Monoclinic AlCo2Ni from first principles

AlCo2Ni was derived from IrCo2Ni (P21/m; itself made from Co by substitution) by replacing Ir by Al.

PBEsol: plane-wave DFT (VASP), gave the structure
PET-OMat-S: machine-learned potential, relaxed for itself
r2SCAN: meta-GGA DFT (VASP), at the PBEsol geometry

Computing times, on virtual CPUs of a shared server
Method | k-points | One run
PBEsol (VASP) | 8×15×5 | 2.4 min on 6 CPUs
r2SCAN (VASP) | 8×15×5 | 8.1 min on 8 CPUs
PET-OMat-S | n/a | under 1 s on 1 CPU
One run is the wall time to compute the 8-atom cell from scratch, at fixed geometry with those k-points, plus any analysis of its bands, orbitals and charges, which differs between methods.

The density of states is a broadened average over interpolated bands, and can be 20% or more from the value at the Fermi level itself. The spins were started parallel, and another order may lie lower.

The crystal is monoclinic (P21/m). Its primitive cell in POSCAR format:
AlCo2Ni
1.0
4.9966 0 -0.0789
0 2.5913 0
-0.111 0 6.8461
Co Ni Al
4 2 2
Direct
0.8888 0.75 0.6145
0.1112 0.25 0.3855
0.628 0.25 0.3894
0.372 0.75 0.6106
0.1449 0.25 0.8741
0.8551 0.75 0.1259
0.3554 0.75 0.1443
0.6446 0.25 0.8557

Property | PBEsol | PET-OMat-S | r2SCAN
Formation energy (eV/atom) | −0.211 | −0.212 | n/a
Spin moment per atom (μB) | 0.66 | n/a | 0.85
Volume per atom (Å³) | 11.08 | 11.49 | n/a
Bulk modulus (GPa) | n/a | 160 | n/a
Density of states at E_F (states/eV per atom) | 0.89 | n/a | 0.63

It has no band gap in PBEsol, and the states at the Fermi level are mainly Co d and Ni d.

At 0 K, PET-OMat-S finds no imaginary vibration in a supercell of 64 atoms.